Relaxed structures: Y2IrSi

Films of Y2IrSi with (010) faces were cut to different thicknesses. Each has the bulk's composition, and bare surfaces. Indices refer to the conventional cell of the ordered crystal (Amm2). The in-plane lattice was held at the bulk's, and all atoms relaxed.

Y2IrSi (Amm2), relaxed in PBEsol:
{"group": "Amm2", "cell": {"a": 3.935, "b": 4.126, "c": 10.489}, "sites": [["Ir", "2a", 0, 0, 0.7177], ["Si", "2b", 0.5, 0, 0.5763], ["Y", "2a", 0, 0, 0], ["Y", "2b", 0.5, 0, 0.2833]]}

The (010) surface of Y2IrSi (Amm2), 4.1 Å film, relaxed in r2SCAN:
8
Lattice="3.9353 0 0 0 10.6375 0 0 0 15.0644" pbc="T T F"
Y 0.004 4.936 6.312
Y 1.972 8.652 6.318
Si 1.969 0.953 7.105
Ir 0.002 2.237 7.144
Ir 0.004 7.556 7.92
Si 1.972 6.272 7.96
Y 1.969 3.334 8.746
Y 0.002 10.255 8.752

The (010) surface of Y2IrSi (Amm2), 4.1 Å film, relaxed in PBEsol:
8
Lattice="3.9356 0 0 0 10.4879 0 0 0 15.0644" pbc="T T F"
Y 1.969 8.556 6.244
Y 0.002 4.839 6.416
Si 1.972 0.954 7.025
Ir 0.004 2.193 7.257
Ir 0.001 7.437 7.807
Si 1.969 6.198 8.04
Y 0.004 10.083 8.648
Y 1.972 3.312 8.821

The (010) surface of Y2IrSi (Amm2), 6.2 Å film, relaxed in r2SCAN:
12
Lattice="3.9353 0 0 0 10.6375 0 0 0 17.1287" pbc="T T F"
Si 1.971 0.991 6.345
Ir 0.004 2.2 6.484
Y 0.004 5.127 6.573
Y 1.971 8.441 6.784
Y 0.004 0.18 8.564
Y 1.971 3.001 8.564
Si 1.971 5.944 8.564
Ir 0.004 7.692 8.564
Y 1.971 8.441 10.345
Ir 0.004 2.2 10.645
Y 0.004 5.127 10.556
Si 1.971 0.991 10.784

The (010) surface of Y2IrSi (Amm2), 6.2 Å film, relaxed in PBEsol:
12
Lattice="3.9356 0 0 0 10.4879 0 0 0 17.1287" pbc="T T F"
Si 1.972 0.964 6.366
Ir 0.004 2.175 6.514
Y 0.004 5.056 6.606
Y 1.972 8.322 6.798
Y 0.004 0.172 8.564
Y 1.972 2.968 8.564
Si 1.972 5.873 8.564
Ir 0.004 7.579 8.564
Y 1.972 8.322 10.331
Y 0.004 5.056 10.523
Ir 0.004 2.175 10.614
Si 1.972 0.964 10.763

The (010) surface of Y2IrSi (Amm2), 8.3 Å film, relaxed in r2SCAN:
16
Lattice="3.9353 0 0 0 10.6375 0 0 0 19.1931" pbc="T T F"
Si 1.972 1.033 6.496
Y 0.005 5.017 6.553
Y 1.972 8.519 6.583
Ir 0.005 2.207 6.751
Ir 0.005 7.687 8.264
Si 1.972 6.021 8.369
Y 0.005 0.076 8.622
Y 1.972 2.996 8.835
Y 1.972 8.315 10.358
Y 0.005 5.394 10.571
Si 1.972 0.703 10.824
Ir 0.005 2.368 10.929
Ir 0.005 7.526 12.442
Y 1.972 3.2 12.61
Y 0.005 10.336 12.641
Si 1.972 6.352 12.697

The (010) surface of Y2IrSi (Amm2), 8.3 Å film, relaxed in PBEsol:
16
Lattice="3.9356 0 0 0 10.4879 0 0 0 19.1931" pbc="T T F"
Si 1.973 1.004 6.524
Y 0.005 4.964 6.596
Y 1.973 8.392 6.618
Ir 0.005 2.185 6.79
Ir 0.005 7.569 8.289
Si 1.973 5.938 8.404
Y 0.005 0.066 8.626
Y 1.973 2.968 8.831
Y 1.973 8.211 10.362
Y 0.005 5.31 10.567
Si 1.973 0.694 10.789
Ir 0.005 2.325 10.904
Ir 0.005 7.429 12.403
Y 1.973 3.148 12.575
Y 0.005 10.208 12.597
Si 1.973 6.248 12.669

The (010) surface of Y2IrSi (Amm2), 10.3 Å film, relaxed in r2SCAN:
20
Lattice="3.9353 0 0 0 10.6375 0 0 0 21.2575" pbc="T T F"
Si 1.973 1.014 6.407
Y 0.006 5.103 6.508
Ir 0.006 2.229 6.592
Y 1.973 8.419 6.659
Ir 0.006 7.676 8.44
Y 0.006 0.034 8.533
Si 1.973 6.074 8.476
Y 1.973 3.017 8.627
Si 1.973 0.773 10.629
Ir 0.006 2.321 10.629
Y 0.006 5.363 10.629
Y 1.973 8.305 10.629
Y 1.973 3.017 12.63
Y 0.006 0.034 12.724
Si 1.973 6.074 12.782
Ir 0.006 7.676 12.817
Y 1.973 8.419 14.599
Ir 0.006 2.229 14.666
Y 0.006 5.103 14.75
Si 1.973 1.014 14.85

The (010) surface of Y2IrSi (Amm2), 10.3 Å film, relaxed in PBEsol:
20
Lattice="3.9356 0 0 0 10.4879 0 0 0 21.2575" pbc="T T F"
Si 1.973 0.982 6.461
Y 0.006 5.042 6.585
Ir 0.006 2.201 6.653
Y 1.973 8.307 6.716
Si 1.973 5.982 8.513
Ir 0.006 7.567 8.479
Y 0.006 0.035 8.567
Y 1.973 2.982 8.654
Si 1.973 0.754 10.629
Ir 0.006 2.29 10.629
Y 0.006 5.275 10.629
Y 1.973 8.196 10.629
Y 1.973 2.982 12.603
Y 0.006 0.035 12.691
Si 1.973 5.982 12.745
Ir 0.006 7.567 12.779
Y 1.973 8.307 14.541
Ir 0.006 2.201 14.605
Y 0.006 5.042 14.673
Si 1.973 0.982 14.796
